Relaxed structures: Ca2Ni6SnC

Biaxial strain was applied to Ca2Ni6SnC in the (0001) plane. Positive strain is tensile. Indices refer to the conventional cell of the ordered crystal (R-3m). The atoms and the rest of the lattice relaxed, so that the only stress is the imposed one.

Ca2Ni6SnC (R-3m), -2.4% biaxial strain in the (0001) plane, relaxed in r2SCAN (VASP):
{"group": "R-3m", "cell": {"a": 5.217, "c": 18.619}, "sites": [["C", "3b", 0, 0, 0.5], ["Ca", "6c", 0, 0, 0.2768], ["Ni", "18h", 0.0176, 0.5088, 0.7806], ["Sn", "3a", 0, 0, 0]]}

Ca2Ni6SnC (R-3m), -2.4% biaxial strain in the (0001) plane, relaxed in PBEsol (VASP):
{"group": "R-3m", "cell": {"a": 5.18, "c": 18.521}, "sites": [["C", "3b", 0, 0, 0.5], ["Ca", "6c", 0, 0, 0.2768], ["Ni", "18h", 0.0172, 0.5086, 0.7804], ["Sn", "3a", 0, 0, 0]]}

Ca2Ni6SnC (R-3m), -1.2% biaxial strain in the (0001) plane, relaxed in r2SCAN (VASP):
{"group": "R-3m", "cell": {"a": 5.281, "c": 18.404}, "sites": [["C", "3b", 0, 0, 0.5], ["Ca", "6c", 0, 0, 0.2763], ["Ni", "18h", 0.0183, 0.5091, 0.7811], ["Sn", "3a", 0, 0, 0]]}

Ca2Ni6SnC (R-3m), -1.2% biaxial strain in the (0001) plane, relaxed in PBEsol (VASP):
{"group": "R-3m", "cell": {"a": 5.244, "c": 18.314}, "sites": [["C", "3b", 0, 0, 0.5], ["Ca", "6c", 0, 0, 0.2762], ["Ni", "18h", 0.0178, 0.5089, 0.7808], ["Sn", "3a", 0, 0, 0]]}

Ca2Ni6SnC (R-3m), +1.2% biaxial strain in the (0001) plane, relaxed in r2SCAN (VASP):
{"group": "R-3m", "cell": {"a": 5.409, "c": 17.976}, "sites": [["C", "3b", 0, 0, 0.5], ["Ca", "6c", 0, 0, 0.2755], ["Ni", "18h", 0.0197, 0.5098, 0.7821], ["Sn", "3a", 0, 0, 0]]}

Ca2Ni6SnC (R-3m), +1.2% biaxial strain in the (0001) plane, relaxed in PBEsol (VASP):
{"group": "R-3m", "cell": {"a": 5.372, "c": 17.9}, "sites": [["C", "3b", 0, 0, 0.5], ["Ca", "6c", 0, 0, 0.2753], ["Ni", "18h", 0.0191, 0.5096, 0.7818], ["Sn", "3a", 0, 0, 0]]}

Ca2Ni6SnC (R-3m), +2.4% biaxial strain in the (0001) plane, relaxed in r2SCAN (VASP):
{"group": "R-3m", "cell": {"a": 5.473, "c": 17.754}, "sites": [["C", "3b", 0, 0, 0.5], ["Ca", "6c", 0, 0, 0.2752], ["Ni", "18h", 0.0206, 0.5103, 0.7827], ["Sn", "3a", 0, 0, 0]]}

Ca2Ni6SnC (R-3m), +2.4% biaxial strain in the (0001) plane, relaxed in PBEsol (VASP):
{"group": "R-3m", "cell": {"a": 5.435, "c": 17.689}, "sites": [["C", "3b", 0, 0, 0.5], ["Ca", "6c", 0, 0, 0.2749], ["Ni", "18h", 0.0199, 0.51, 0.7823], ["Sn", "3a", 0, 0, 0]]}

Ca2Ni6SnC (R-3m), +2.4% biaxial strain in the (0001) plane, other dimensions held, relaxed in r2SCAN (VASP):
{"group": "R-3m", "cell": {"a": 5.473, "c": 18.191}, "sites": [["C", "3b", 0, 0, 0.5], ["Ca", "6c", 0, 0, 0.2737], ["Ni", "18h", 0.0194, 0.5097, 0.7826], ["Sn", "3a", 0, 0, 0]]}

Ca2Ni6SnC (R-3m), +2.4% biaxial strain in the (0001) plane, other dimensions held, relaxed in PBEsol (VASP):
{"group": "R-3m", "cell": {"a": 5.435, "c": 18.109}, "sites": [["C", "3b", 0, 0, 0.5], ["Ca", "6c", 0, 0, 0.2735], ["Ni", "18h", 0.0189, 0.5094, 0.7823], ["Sn", "3a", 0, 0, 0]]}
